Computed properties of Na2InGaSe4 (I-4)

The starting structure is a calculated one from the Open Quantum Materials Database.

Our DFT code relaxed the cell in HSE06, with our DFT code's soft PAW datasets, plane waves to 420 eV, Gaussian smearing of 0.02 eV. That geometry also served for r2SCAN+D3(BJ)-ATM+SOC (our DFT code). A copy was also relaxed with r2SCAN (our DFT code).

Computing times, on virtual CPUs of a shared Intel Xeon server
Method | k-points | One run
HSE06 (our DFT code) | 5×5×5 | 1.9 min on 4 CPUs
r2SCAN (our DFT code) | 5×5×5 | 1.8 min on 1 CPU
r2SCAN+D3(BJ)-ATM+SOC (our DFT code) | 5×5×5 | 2.5 min on 2 CPUs
HSEsol (VASP) | 3×3×3 | not given
One run is the wall time to compute the 8-atom cell from scratch, at fixed geometry with those k-points, plus any analysis of its bands, orbitals and charges, which differs between methods.

Property | Method and value
Band gap (eV) | HSE06 gives 2.59, r2SCAN gives 2.15, r2SCAN+D3(BJ)-ATM+SOC gives 2.11
Formation energy (eV/atom) | HSE06 gives −0.967, r2SCAN gives −1.007
Volume per atom (Å³) | HSE06 gives 28.81, r2SCAN gives 28.40
Harmonic-mean electron mass (m_e) | r2SCAN gives 0.243, r2SCAN+D3(BJ)-ATM+SOC gives 0.246
Harmonic-mean hole mass (m_e) | r2SCAN gives 0.56, r2SCAN+D3(BJ)-ATM+SOC gives 0.54

In HSE06 the gap is direct.

At 0 K, PBEsol in our DFT code finds no imaginary vibration at the zone centre.

The crystal is tetragonal (I-4). Its primitive cell in POSCAR format:
Na2InGaSe4
1.0
-3.322 3.322 5.2212
3.322 -3.322 5.2212
3.322 3.322 -5.2212
Na Ga Se In
2 1 4 1
Direct
0 0 0
0.25 0.75 0.5
0.75 0.25 0.5
0.4285 0.8938 0.0612
0.1062 0.1674 0.5347
0.8326 0.3673 0.9388
0.6327 0.5715 0.4653
0.5 0.5 0

Na has 4 Se at 2.87 to 2.92 Å; In has 4 Se at 2.59 Å; Ga has 4 Se at 2.41 Å.